Relaxed structures: Ga8PAs7

In Ga8PAs7, one Ga atom in 16 (next to 3 As and 1 P) was replaced by Be, In or Pb. All runs used one cell of 32 atoms, in which the atoms and the lattice relaxed.

Ga8PAs7 (I-42m), relaxed in r2SCAN+rVV10:
{"group": "I-42m", "cell": {"a": 5.624, "c": 22.435}, "sites": [["As", "2b", 0, 0, 0.5], ["As", "4e", 0, 0, 0.249], ["As", "8h", 0, 0.5, 0.1239], ["Ga", "8i", 0.2445, 0.2445, 0.0609], ["Ga", "8i", 0.2475, 0.2475, 0.3131], ["P", "2a", 0, 0, 0]]}

Be substituting for Ga (next to 3 As and 1 P) in Ga8PAs7 (I-42m), 1 in 16, relaxed in r2SCAN:
32
Lattice="-5.5887 -5.5887 0.0006 5.5978 -5.5978 0 2.7983 -2.7996 11.2625" pbc="T T T"
As 0.011 -5.586 0.001
P 2.794 -2.804 0.002
P 2.874 -8.322 0.087
As 5.52 -5.675 0.104
Ga 1.437 -9.758 1.328
Ga -1.423 -7.021 1.371
Be 4.157 -7.039 1.358
Ga 1.433 -4.165 1.419
As 2.884 -5.68 2.69
As -0.082 -2.714 2.69
As 0.015 -8.397 2.789
As -2.799 -5.583 2.789
Ga 1.43 -6.957 4.172
Ga -1.359 -4.168 4.172
Ga 4.187 -4.248 4.17
Ga 1.35 -1.411 4.17
As 0.012 -11.184 5.647
As 2.8 -8.395 5.611
As 0.013 -5.585 5.619
As 2.791 -2.807 5.58
Ga -1.405 -7.003 7.031
Ga 1.418 -9.778 7.08
Ga 4.189 -7.007 7.059
Ga 1.414 -4.184 7.052
As 2.819 -11.201 8.49
As -0.005 -8.377 8.49
As 5.603 -8.395 8.481
As 2.801 -5.592 8.481
Ga 4.268 -9.845 9.935
Ga 6.995 -7.001 9.94
Ga 1.35 -6.927 9.935
Ga 4.194 -4.201 9.94

Be substituting for Ga (next to 3 As and 1 P) in Ga8PAs7 (I-42m), 1 in 16, relaxed in PBEsol:
32
Lattice="-5.5777 -5.5777 -0.0004 5.589 -5.589 0 2.7948 -2.7942 11.2357" pbc="T T T"
As 0.014 -5.575 0
P 2.788 -2.8 0.001
P 2.876 -8.302 0.095
As 5.504 -5.673 0.116
Ga 1.438 -9.74 1.321
Ga -1.421 -7.01 1.366
Be 4.149 -7.029 1.352
Ga 1.433 -4.156 1.418
As 2.888 -5.677 2.671
As -0.088 -2.701 2.671
As 0.018 -8.382 2.781
As -2.793 -5.571 2.781
Ga 1.43 -6.941 4.158
Ga -1.352 -4.159 4.158
Ga 4.181 -4.246 4.157
Ga 1.343 -1.408 4.157
As 0.015 -11.163 5.636
As 2.796 -8.382 5.594
As 0.017 -5.572 5.605
As 2.785 -2.804 5.559
Ga -1.402 -6.991 7.009
Ga 4.181 -6.997 7.042
Ga 1.415 -4.174 7.037
Ga 1.419 -9.759 7.068
As 2.819 -11.183 8.473
As -0.005 -8.359 8.473
As 5.596 -8.379 8.462
As 2.799 -5.582 8.462
Ga 4.267 -9.831 9.915
Ga 6.985 -6.991 9.921
Ga 1.347 -6.911 9.915
Ga 4.187 -4.192 9.921

Be substituting for Ga (next to 3 As and 1 P) in Ga8PAs7 (I-42m), 1 in 16, relaxed in HSE06:
32
Lattice="-5.6179 -5.6179 0.0003 5.6157 -5.6157 0 2.8075 -2.8082 11.2557" pbc="T T T"
As 0.006 -5.61 0.003
P 2.802 -2.814 0.004
P 2.88 -8.352 0.094
As 5.535 -5.697 0.111
Ga 1.434 -9.798 1.325
Be 4.167 -7.065 1.348
Ga -1.437 -7.052 1.371
Ga 1.435 -4.181 1.417
As 2.895 -5.705 2.686
As -0.089 -2.721 2.686
As 0.007 -8.432 2.786
As -2.817 -5.609 2.786
Ga 1.429 -6.986 4.163
Ga 4.202 -4.262 4.162
Ga -1.371 -4.186 4.163
Ga 1.353 -1.413 4.162
As 0.001 -11.23 5.647
As 2.803 -8.428 5.61
As 0.008 -5.608 5.614
As 2.8 -2.816 5.575
Ga -1.418 -7.033 7.026
Ga 1.416 -4.2 7.042
Ga 1.414 -9.818 7.079
Ga 4.2 -7.032 7.051
As 2.821 -11.246 8.49
As -0.014 -8.411 8.49
As 5.619 -8.425 8.48
As 2.807 -5.612 8.48
Ga 4.278 -9.883 9.931
Ga 1.348 -6.953 9.931
Ga 7.017 -7.024 9.935
Ga 4.208 -4.214 9.935

In substituting for Ga (next to 3 As and 1 P) in Ga8PAs7 (I-42m), 1 in 16, relaxed in r2SCAN:
32
Lattice="-5.6731 -5.6731 -0.0029 5.6711 -5.6711 0 2.8384 -2.8327 11.313" pbc="T T T"
As 0.001 -5.67 0.004
P 2.836 -2.835 0.005
Ga 1.445 -9.897 1.363
Ga -1.449 -7.12 1.377
In 4.223 -7.12 1.378
Ga 1.45 -4.221 1.383
As 0.001 -8.507 2.8
As -2.836 -5.67 2.8
As 2.772 -5.601 2.888
As 0.07 -2.899 2.888
Ga -1.408 -9.908 4.252
Ga -4.237 -7.079 4.252
Ga 1.378 -7.072 4.253
Ga -1.401 -4.293 4.253
As 2.842 -8.5 5.619
As -2.82 -8.491 5.675
As -0.014 -5.685 5.716
As 5.668 -5.675 5.662
Ga 1.43 -9.912 7.034
Ga -1.43 -7.101 7.125
Ga 4.242 -7.1 7.078
Ga 1.432 -4.239 7.091
As 2.81 -11.319 8.482
As 0.023 -8.532 8.482
As 5.668 -8.503 8.509
As 2.839 -5.674 8.509
Ga 1.38 -12.702 9.909
Ga -1.36 -9.962 9.909
Ga 4.255 -9.952 9.909
Ga 1.39 -7.087 9.909
As -2.771 -8.443 11.223
P -0.065 -5.736 11.222

In substituting for Ga (next to 3 As and 1 P) in Ga8PAs7 (I-42m), 1 in 16, relaxed in PBEsol:
32
Lattice="-5.6662 -5.6662 -0.003 5.664 -5.664 0 2.835 -2.829 11.2857" pbc="T T T"
As 0.001 -5.663 0.005
P 2.832 -2.832 0.005
Ga 1.445 -9.883 1.36
Ga -1.449 -7.113 1.372
In 4.216 -7.112 1.374
Ga 1.45 -4.214 1.376
As 0.001 -8.496 2.792
As -2.832 -5.663 2.792
As 2.768 -5.594 2.879
As 0.07 -2.896 2.879
Ga -1.404 -9.897 4.241
Ga -4.233 -7.068 4.241
Ga 1.374 -7.062 4.241
Ga -1.398 -4.29 4.241
As 2.84 -8.488 5.601
As -2.816 -8.48 5.658
As -0.014 -5.679 5.707
As 5.66 -5.668 5.651
Ga 1.431 -9.897 7.015
Ga -1.43 -7.094 7.111
Ga 4.235 -7.093 7.063
Ga 1.432 -4.232 7.073
As 2.806 -11.304 8.463
As 0.024 -8.522 8.463
As 5.661 -8.493 8.489
As 2.835 -5.667 8.489
Ga 1.376 -12.685 9.886
Ga -1.357 -9.952 9.886
Ga 4.251 -9.94 9.887
Ga 1.388 -7.077 9.887
As -2.768 -8.432 11.195
P -0.064 -5.728 11.196

In substituting for Ga (next to 3 As and 1 P) in Ga8PAs7 (I-42m), 1 in 16, relaxed in HSE06:
32
Lattice="-5.6834 -5.6834 -0.0027 5.682 -5.682 0 2.8437 -2.8383 11.3601" pbc="T T T"
As 0.001 -5.681 0.004
P 2.841 -2.841 0.004
Ga 1.449 -9.915 1.371
Ga -1.451 -7.133 1.383
In 4.231 -7.133 1.384
Ga 1.453 -4.229 1.388
As 0.001 -8.522 2.812
As -2.84 -5.681 2.812
As 2.78 -5.615 2.896
As 0.067 -2.902 2.896
Ga -1.411 -9.928 4.269
Ga -4.246 -7.093 4.269
Ga 1.382 -7.086 4.269
Ga -1.404 -4.3 4.269
As 2.848 -8.516 5.644
As -2.826 -8.508 5.697
As -0.013 -5.695 5.738
As 5.679 -5.685 5.686
Ga 1.433 -9.931 7.066
Ga 4.25 -7.114 7.108
Ga 1.434 -4.248 7.121
Ga -1.433 -7.115 7.152
As 2.817 -11.342 8.518
As 0.022 -8.547 8.518
As 5.679 -8.519 8.544
As 2.845 -5.685 8.544
Ga 1.384 -12.727 9.951
Ga -1.363 -9.981 9.951
Ga 4.265 -9.971 9.951
Ga 1.393 -7.099 9.951
As -2.779 -8.461 11.273
P -0.062 -5.744 11.274

Pb substituting for Ga (next to 3 As and 1 P) in Ga8PAs7 (I-42m), 1 in 16, relaxed in r2SCAN:
32
Lattice="-5.7004 -5.7004 -0.0108 5.6986 -5.6986 0 2.8601 -2.8385 11.3758" pbc="T T T"
P -2.845 -8.543 -0.01
As 0 -5.699 -0.006
Ga 1.45 -9.947 1.369
Ga -1.453 -7.151 1.379
Pb 4.233 -7.164 1.416
Ga 1.461 -4.238 1.352
As 0.005 -8.539 2.809
As -2.841 -5.694 2.809
As 2.708 -5.533 2.977
As 0.166 -2.991 2.977
Ga -1.409 -9.922 4.291
Ga -4.224 -7.108 4.291
Ga 1.366 -7.1 4.294
Ga -1.402 -4.333 4.294
As 2.866 -8.531 5.634
As -2.812 -8.511 5.735
As 5.694 -5.703 5.677
As -0.02 -5.719 5.777
Ga 1.439 -9.958 7.033
Ga 4.267 -7.13 7.112
Ga 1.445 -4.254 7.13
Ga -1.43 -7.129 7.199
As 2.811 -11.352 8.506
As 0.045 -8.586 8.506
As 5.7 -8.538 8.551
As 2.859 -5.697 8.551
Ga 1.386 -12.741 9.936
Ga -1.344 -10.011 9.936
Ga 4.261 -9.992 9.935
Ga 1.406 -7.136 9.935
As -2.728 -8.426 11.215
P -0.127 -5.826 11.199

Pb substituting for Ga (next to 3 As and 1 P) in Ga8PAs7 (I-42m), 1 in 16, relaxed in PBEsol:
32
Lattice="-5.6937 -5.6937 -0.0078 5.6906 -5.6906 0 2.8531 -2.8375 11.3453" pbc="T T T"
P -2.841 -8.532 -0.007
As -0.003 -5.694 -0.004
Ga 1.458 -4.232 1.34
Ga 1.451 -9.93 1.38
Ga -1.454 -7.145 1.377
Pb 4.236 -7.146 1.401
As -0.001 -8.53 2.804
As -2.839 -5.691 2.804
As 2.705 -5.535 2.962
As 0.156 -2.986 2.962
Ga -1.407 -9.918 4.281
Ga -4.227 -7.098 4.281
Ga 1.36 -7.095 4.283
Ga -1.405 -4.33 4.283
As 2.862 -8.519 5.619
As -2.814 -8.505 5.714
As 5.683 -5.699 5.67
As -0.022 -5.713 5.763
Ga 1.438 -9.944 7.016
Ga 4.257 -7.124 7.1
Ga 1.442 -4.249 7.109
Ga -1.434 -7.124 7.181
As 2.806 -11.341 8.488
As 0.041 -8.576 8.488
As 5.691 -8.532 8.531
As 2.849 -5.691 8.531
Ga 1.376 -12.725 9.912
Ga -1.343 -10.005 9.912
Ga 4.254 -9.982 9.915
Ga 1.4 -7.127 9.915
As -2.718 -8.409 11.184
P -0.125 -5.816 11.184

Pb substituting for Ga (next to 3 As and 1 P) in Ga8PAs7 (I-42m), 1 in 16, relaxed in r2SCAN+rVV10:
32
Lattice="-5.6754 -5.6754 -0.0129 5.6795 -5.6795 0 2.8526 -2.8269 11.3316" pbc="T T T"
Ga 1.458 -4.221 1.328
Ga 1.447 -9.912 1.353
Ga -1.442 -7.122 1.371
Pb 4.212 -7.147 1.449
As 0.012 -8.505 2.791
As -2.826 -5.667 2.791
As 2.684 -5.492 2.971
As 0.187 -2.995 2.971
Ga -1.396 -9.876 4.271
Ga -4.197 -7.076 4.271
Ga 1.36 -7.071 4.276
Ga -1.391 -4.319 4.276
As 2.861 -8.498 5.604
As 5.675 -5.684 5.649
As -2.79 -8.47 5.713
As -0.019 -5.698 5.759
Ga 1.44 -9.919 7.001
Ga 4.255 -7.104 7.079
Ga 1.445 -4.235 7.098
Ga -1.419 -7.099 7.181
As 2.806 -11.307 8.475
As 0.052 -8.553 8.475
As 5.685 -8.505 8.512
As 2.854 -5.674 8.512
Ga 1.388 -12.696 9.896
Ga -1.337 -9.971 9.896
Ga 4.255 -9.951 9.894
Ga 1.408 -7.104 9.894
As -2.728 -8.408 11.179
P -0.114 -5.793 11.155
P 0.026 -11.333 11.314
As 2.855 -8.504 11.319

Pb substituting for Ga (next to 3 As and 1 P) in Ga8PAs7 (I-42m), 1 in 16, relaxed in HSE06:
32
Lattice="-5.7101 -5.7101 -0.0103 5.7052 -5.7052 0 2.8629 -2.8423 11.4207" pbc="T T T"
P -2.851 -8.556 -0.009
As -0.003 -5.708 -0.005
Ga 1.451 -9.959 1.383
Ga -1.457 -7.162 1.386
Pb 4.241 -7.17 1.408
Ga 1.461 -4.244 1.357
As 0 -8.551 2.824
As -2.846 -5.705 2.824
As 2.718 -5.549 2.978
As 0.156 -2.988 2.978
Ga -1.418 -9.94 4.307
Ga -4.235 -7.123 4.307
Ga 1.367 -7.108 4.309
Ga -1.403 -4.338 4.309
As 2.869 -8.541 5.656
As 5.699 -5.712 5.7
As -2.821 -8.526 5.757
As -0.021 -5.726 5.798
Ga 1.439 -9.972 7.058
Ga 4.271 -7.139 7.142
Ga -1.435 -7.14 7.226
Ga 1.445 -4.26 7.16
As 2.811 -11.367 8.539
As 0.043 -8.599 8.539
As 5.705 -8.55 8.588
As 2.86 -5.705 8.588
Ga 1.385 -12.758 9.976
Ga -1.348 -10.025 9.976
Ga 4.263 -10.008 9.978
Ga 1.402 -7.148 9.978
As -2.729 -8.434 11.264
P -0.128 -5.833 11.255
